Computed properties of Bi4SSe3I4 (Pm)

This crystal was built from Sb4SSe3I4 (Pm; itself made from SbSeI by substitution) by replacing Sb by Bi.

Method
We optimised the atoms and lattice with plane-wave PBE+D3(BJ) in GPAW, keeping the symmetry. We then ran the hybrid PBE0 (VASP) on the result. For comparison we relaxed it with the machine-learned potential PET-MAD-S 1.6+D3(BJ).

Computing times, on virtual CPUs of a shared server
Method | k-points | One run
PBE+D3(BJ) (GPAW) | 3×7×3 | 4.1 min on 2 CPUs
PBE0 (VASP) | 2×4×2 | not given
PET-MAD-S 1.6+D3(BJ) | n/a | under 1 s on 1 CPU
One run is the wall time to compute the 12-atom cell from scratch, at fixed geometry with those k-points, plus any analysis of its bands, orbitals and charges, which differs between methods.

Spin-orbit coupling is left out of the properties listed below, though the crystal holds Bi and I. The formation energy's elemental references include the I2 molecule and the S8 molecule.

Structure
The crystal is monoclinic (Pm). Its primitive cell in POSCAR format:
Bi4SSe3I4
1.0
8.6158 0 -0.0482
0 4.1935 0
-0.0574 0 10.4375
S Se Bi I
1 3 4 4
Direct
0.6588 0 0.5522
0.8298 0.5 0.0515
0.1722 0 0.9459
0.3293 0.5 0.4444
0.6377 0.5 0.381
0.1346 0.5 0.1288
0.3681 0 0.6268
0.8652 0 0.8676
0.0108 0.5 0.6661
0.9833 0 0.331
0.516 0.5 0.8296
0.4943 0 0.1752

Stability
At 0 K, PET-MAD-S 1.6+D3(BJ) finds no imaginary vibration in a supercell of 24 atoms.

Properties
Property | PBE+D3(BJ) | PBE0 | PET-MAD-S 1.6+D3(BJ)
Band gap (eV) | 1.46 | 2.75 | n/a
Formation energy (eV/atom) | −0.604 | n/a | −0.633
Volume per atom (Å³) | 31.42 | n/a | 32.55
Bulk modulus (GPa) | n/a | n/a | 19

In PBE+D3(BJ) the gap is indirect; the valence edge is mainly I p and Se p; the conduction edge is mainly Bi p.